Crystal record: CoNiAsP (Pmm2)

This crystal was modelled from CoNiAs2 (Pmma; itself made from NiAs by substitution) by replacing 50% of the As by P in an ordered pattern.

We optimised the atoms and lattice with plane-wave PBEsol in GPAW, keeping the symmetry. We then ran LAK (VASP) on the result. For comparison we relaxed it with the machine-learned potential PET-OMat-S and PBE (VASP).

Computing times, on virtual CPUs of a shared server
Method | k-points | One run
PBEsol (GPAW) | 7×10×6 | 2.6 min on 6 CPUs
PBE (VASP) | 7×10×6 | not given
LAK (VASP) | 7×10×6 | not given
PET-OMat-S | n/a | under 1 s on 1 CPU
One run is the wall time to compute the 8-atom cell from scratch, at fixed geometry with those k-points, plus any analysis of its bands, orbitals and charges, which differs between methods.

A machine-learned potential finds that this structure, once disturbed, distorts and gains at least 21 meV per atom. The density of states is a broadened average over interpolated bands, and can be 20% or more from the value at the Fermi level itself. The properties listed below are for a state with no moment on Co or Ni. The formation energy's elemental references include orthorhombic P.

data_CoNiAsP
_symmetry_space_group_name_H-M 'Pmm2'
_symmetry_Int_Tables_number 25
_cell_length_a 3.469
_cell_length_b 4.916
_cell_length_c 5.984
_cell_angle_alpha 90
_cell_angle_beta 90
_cell_angle_gamma 90
loop_
_atom_site_label
_atom_site_fract_x
_atom_site_fract_y
_atom_site_fract_z
Co1 0.5 0.2402 0.4997
Ni1 0 0.2408 0.0003
As1 0.5 0.5 0.8297
P1 0.5 0 0.1729
As2 0 0.5 0.3388
P2 0 0 0.6585

Method | Formation energy (eV/atom) | Volume per atom (Å³) | Density of states within 0.4 eV of E_F (states/eV per atom)
PBEsol | −0.411 | 12.75 | 0.58
PET-OMat-S | −0.348 | 13.12 | n/a
LAK | n/a | n/a | 0.52
PBE | −0.344 | 13.20 | 0.62

It has no band gap in PBEsol, and the states at the Fermi level are mainly Co d and Ni d.

At 0 K, PET-OMat-S finds it unstable, with imaginary vibration at the zone centre (down to 48i cm⁻¹).